Relaxed structures: CrSi4P4

In CrSi4P4, one P atom in 16 (site 1 of 4) was replaced by S, Se or Pb. All runs used one cell of 36 atoms, in which the atoms and the lattice relaxed.

S substituting for P (site 1 of 4) in CrSi4P4 (P1), 1 in 16, spin-polarized, relaxed in PBEsol:
36
Lattice="4.102 4.9516 5.7014 -4.4929 -5.5937 5.7136 5.7466 -4.9744 -5.7188" pbc="T T T"
Si 3.548 -3.347 -3.286
P 4.56 -4.066 -1.4
Si 3.765 -7.43 -0.705
Si 5.596 -2.153 -0.691
Cr 3.103 -5.268 -0.003
Cr 0.033 0.009 0.034
Cr 4.921 -0.01 -0.008
P 7.148 -3.257 0.636
P 2.207 -3.217 0.661
Si 1.537 -6.585 1.245
Si 3.445 -1.346 1.198
Si 8.278 -1.335 1.225
P -0.372 -5.372 1.773
P 4.563 -5.399 1.788
S 1.512 -0.085 1.83
P 6.387 -0.109 1.768
Si 5.824 -3.681 2.424
Si 0.907 -3.68 2.455
Si 2.765 1.628 2.454
P 2.486 -7.446 3.189
P 4.322 -2.16 3.191
P -0.592 -2.139 3.181
Si -1.122 -5.728 3.938
Si 3.813 -5.749 3.944
Si 5.642 -0.469 3.929
Si 0.66 -0.45 4.024
P -2.994 -4.387 4.314
P 1.924 -4.432 4.334
P 3.751 0.841 4.327
Si 2.932 -2.484 5.011
Si 4.766 2.791 4.991
Cr 2.258 -0.331 5.696
P -0.441 -3.566 6.349
P 4.49 -3.547 6.356
Si 0.709 -1.64 6.947
P 1.662 -2.467 8.896

S substituting for P (site 1 of 4) in CrSi4P4 (P1), 1 in 16, spin-polarized, relaxed in r2SCAN:
36
Lattice="4.1536 5.0159 5.7561 -4.5451 -5.6616 5.7612 5.7992 -5.0269 -5.7699" pbc="T T T"
Si 3.572 -3.386 -3.303
P 4.626 -4.082 -1.43
Si 5.67 -2.174 -0.703
Cr 3.114 -5.344 -0.011
Cr 0.002 -0.005 0.017
Cr 4.962 -0.024 -0.011
P 7.196 -3.267 0.673
P 2.209 -3.228 0.693
Si 3.502 -1.386 1.206
Si 1.518 -6.687 1.28
Si 8.337 -1.361 1.27
P -0.356 -5.414 1.808
P 4.637 -5.44 1.823
P 6.475 -0.084 1.802
S 1.543 -0.063 1.871
Si 0.908 -3.713 2.483
Si 5.881 -3.719 2.461
Si 2.786 1.646 2.476
P 2.516 -7.533 3.21
P -0.581 -2.152 3.21
P 4.384 -2.18 3.215
Si 3.806 -5.809 3.938
Si 5.674 -0.468 3.935
Si -1.149 -5.801 3.954
Si 0.649 -0.445 4.045
P -3.001 -4.425 4.329
P 3.808 0.881 4.342
P 1.948 -4.458 4.355
Si -1.97 -2.511 5.042
Si 2.98 -2.521 5.035
Si 4.851 2.809 5.02
Cr 2.269 -0.341 5.746
P -0.458 -3.599 6.43
P 4.501 -3.56 6.439
Si 0.703 -1.678 7.027
P 1.698 -2.485 8.973

Se substituting for P (site 1 of 4) in CrSi4P4 (P1), 1 in 16, spin-polarized, relaxed in PBEsol:
36
Lattice="4.1218 4.9633 5.7248 -4.5101 -5.6 5.7276 5.765 -4.9829 -5.7386" pbc="T T T"
Si 3.562 -3.352 -3.303
P 4.558 -4.06 -1.395
Si 3.766 -7.459 -0.704
Si 5.63 -2.159 -0.697
Cr 3.107 -5.289 -0.01
P 7.174 -3.258 0.646
P 2.224 -3.236 0.659
Si 1.531 -6.6 1.234
Si 3.523 -1.402 1.19
Si 8.302 -1.33 1.231
P -0.37 -5.373 1.779
P 4.579 -5.403 1.778
Se 1.511 -0.1 1.831
P 6.415 -0.102 1.779
Si 5.853 -3.697 2.435
Si 0.903 -3.669 2.455
Si 2.831 1.703 2.494
P 2.486 -7.441 3.188
P 4.358 -2.172 3.209
P -0.614 -2.143 3.201
Si -1.122 -5.736 3.945
Si 3.794 -5.737 3.927
Si 5.665 -0.466 3.94
Si 0.616 -0.466 4.118
P -3.009 -4.41 4.326
P 1.924 -4.409 4.335
P 3.777 0.849 4.36
Si 2.939 -2.466 5.025
Si 4.798 2.798 5.014
Cr 0.446 -5.607 5.713
Cr 5.358 -5.616 5.695
Cr 2.27 -0.321 5.731
P -0.424 -3.56 6.366
P 4.495 -3.549 6.364
Si 0.724 -1.635 6.973
P 1.679 -2.467 8.926

Se substituting for P (site 1 of 4) in CrSi4P4 (P1), 1 in 16, spin-polarized, relaxed in r2SCAN:
36
Lattice="4.1732 5.0291 5.776 -4.5616 -5.6734 5.7746 5.8139 -5.0346 -5.7857" pbc="T T T"
Si 3.585 -3.391 -3.314
P 4.624 -4.084 -1.423
Si 5.703 -2.193 -0.707
Cr 3.114 -5.364 -0.013
Cr 4.996 -0.017 -0.018
P 2.222 -3.251 0.691
P 7.226 -3.274 0.68
Si 3.555 -1.439 1.209
Si 1.51 -6.704 1.274
Si 8.361 -1.359 1.277
P -0.357 -5.418 1.808
P 4.649 -5.444 1.817
P 6.507 -0.08 1.819
Se 1.543 -0.083 1.86
Si 0.902 -3.709 2.485
Si 5.906 -3.73 2.466
Si 2.847 1.717 2.517
P 2.516 -7.528 3.214
P -0.601 -2.161 3.231
P 4.415 -2.19 3.231
Si 3.793 -5.799 3.926
Si 5.693 -0.465 3.948
Si -1.156 -5.81 3.951
Si 0.613 -0.47 4.14
P -3.02 -4.446 4.338
P 1.954 -4.434 4.353
P 3.832 0.889 4.375
Si 4.883 2.817 5.036
Si -1.99 -2.53 5.06
Si 2.986 -2.5 5.056
Cr 5.383 -5.69 5.734
Cr 2.28 -0.336 5.775
P -0.449 -3.588 6.45
P 4.507 -3.565 6.451
Si 0.718 -1.669 7.042
P 1.712 -2.487 8.996

Pb substituting for P (site 1 of 4) in CrSi4P4 (P1), 1 in 16, spin-polarized, relaxed in PBEsol:
36
Lattice="4.2063 5.0399 5.7724 -4.5537 -5.673 5.7283 5.7767 -5.0187 -5.7452" pbc="T T T"
Si 3.57 -3.386 -3.284
P 4.555 -4.08 -1.346
Si 3.748 -7.582 -0.684
Si 5.668 -2.172 -0.669
Cr 3.094 -5.373 -0.009
P 2.27 -3.303 0.665
P 7.212 -3.241 0.701
Si 1.503 -6.707 1.228
Si 3.652 -1.55 1.234
Si 8.378 -1.323 1.279
P -0.36 -5.415 1.802
P 4.621 -5.43 1.769
Pb 1.529 -0.098 1.775
P 6.509 -0.065 1.83
Si 0.882 -3.654 2.445
Si 5.926 -3.755 2.502
Si 2.965 1.861 2.555
P 2.469 -7.503 3.188
P -0.657 -2.156 3.247
P 4.468 -2.208 3.266
Si -1.137 -5.813 3.945
Si 3.7 -5.759 3.862
Si 5.725 -0.447 3.976
Si 0.575 -0.484 4.201
P 1.918 -4.365 4.32
P -3.034 -4.515 4.356
P 3.887 0.932 4.391
Si 2.977 -2.459 5.048
Si 4.921 2.845 5.09
Cr 5.267 -5.66 5.59
Cr 0.477 -5.647 5.732
Cr 2.341 -0.272 5.777
P 4.511 -3.57 6.398
P -0.374 -3.527 6.404
Si 0.787 -1.619 6.994
P 1.738 -2.469 8.974

Pb substituting for P (site 1 of 4) in CrSi4P4 (P1), 1 in 16, spin-polarized, relaxed in r2SCAN:
36
Lattice="4.2551 5.1112 5.8314 -4.6116 -5.7504 5.7879 5.8366 -5.0792 -5.808" pbc="T T T"
Si 3.604 -3.427 -3.305
P 4.635 -4.12 -1.387
Si 5.758 -2.218 -0.699
Cr 3.096 -5.451 -0.015
P 2.263 -3.327 0.694
P 7.268 -3.255 0.735
Si 1.493 -6.817 1.275
Si 3.636 -1.575 1.272
Si 8.448 -1.356 1.325
P -0.336 -5.477 1.849
P 4.694 -5.467 1.811
Pb 1.546 -0.092 1.785
P 6.612 -0.045 1.871
Si 5.978 -3.78 2.531
Si 0.886 -3.705 2.481
Si 2.956 1.857 2.572
P 2.52 -7.578 3.226
P -0.648 -2.191 3.285
P 4.52 -2.222 3.285
Si 3.726 -5.813 3.873
Si -1.186 -5.888 3.958
Si 5.75 -0.44 3.981
Si 0.578 -0.49 4.18
P 1.965 -4.398 4.34
P -3.063 -4.55 4.375
P 3.945 0.98 4.398
Si -2.027 -2.618 5.094
Si 3.041 -2.51 5.087
Si 5.004 2.867 5.115
Cr 5.305 -5.749 5.647
Cr 0.468 -5.743 5.781
Cr 2.349 -0.291 5.84
P 4.535 -3.592 6.498
P -0.415 -3.547 6.509
Si 0.766 -1.657 7.088
P 1.767 -2.495 9.058
